Crystal record: Mn3HgS2Se2 (R3m)

Mn3HgS2Se2 was derived from Cd3HgS2Se2 (R3m; itself made from CdS by substitution) by replacing Cd by Mn.

r2SCAN: meta-GGA DFT, gave the structure
HSE06: hybrid DFT, at the r2SCAN geometry
PBEsol: plane-wave DFT, relaxed for itself

Computing times, on virtual CPUs of a shared AMD EPYC server
Method | k-points | One run
r2SCAN | 11×11×11 | 3.3 min on 4 CPUs
PBEsol | 11×11×11 | 3.3 min on 2 CPUs
r2SCAN (second run) | 11×11×11 | 2.5 min on 6 CPUs
HSE06 | 6×6×6 | 68 s on 12 CPUs
One run is the wall time to compute the 8-atom cell from scratch, at fixed geometry with those k-points, plus any analysis of its bands, orbitals and charges, which differs between methods.

Spin-orbit coupling is left out of the properties listed below, though the crystal holds Hg. The formation energy's elemental references include antiferromagnetic fcc Mn and the S8 molecule. Bulk Mn3HgS2Se2 was computed with parallel spins. At its relaxed geometry under PBEsol, the lower of two antiparallel starts ends about 225 meV per magnetic atom lower, so the moment, gap and stability given are not the ground state's.

Property | Method and value
Band gap (eV) | r2SCAN gives 0.07, HSE06 gives 0.81, PBEsol gives 0.00
Formation energy (eV/atom) | r2SCAN gives −0.767, PBEsol gives −0.224
Spin moment per atom (μB) | r2SCAN gives 1.87, HSE06 gives 1.88, PBEsol gives 1.85
Volume per atom (Å³) | r2SCAN gives 24.96, PBEsol gives 23.84

The r2SCAN gap is so narrow that the bands may be crossed or inverted.

At 0 K, r2SCAN finds no imaginary vibration at the zone centre.

The crystal is trigonal (R3m). Its primitive cell in extended XYZ format, in Å:
8
Lattice="-4.1365 0 0 -2.0682 0 -3.5823 2.0682 -13.4779 1.1941" pbc="T T T"
S -2.068 -4.259 -1.194
S -4.137 -0.766 -2.388
Se -4.137 -11.014 -2.388
Se 0 -7.556 0
Mn 0 -0.103 0
Mn 0 -10.113 0
Mn -2.068 -6.663 -1.194
Hg -4.136 -3.33 -2.388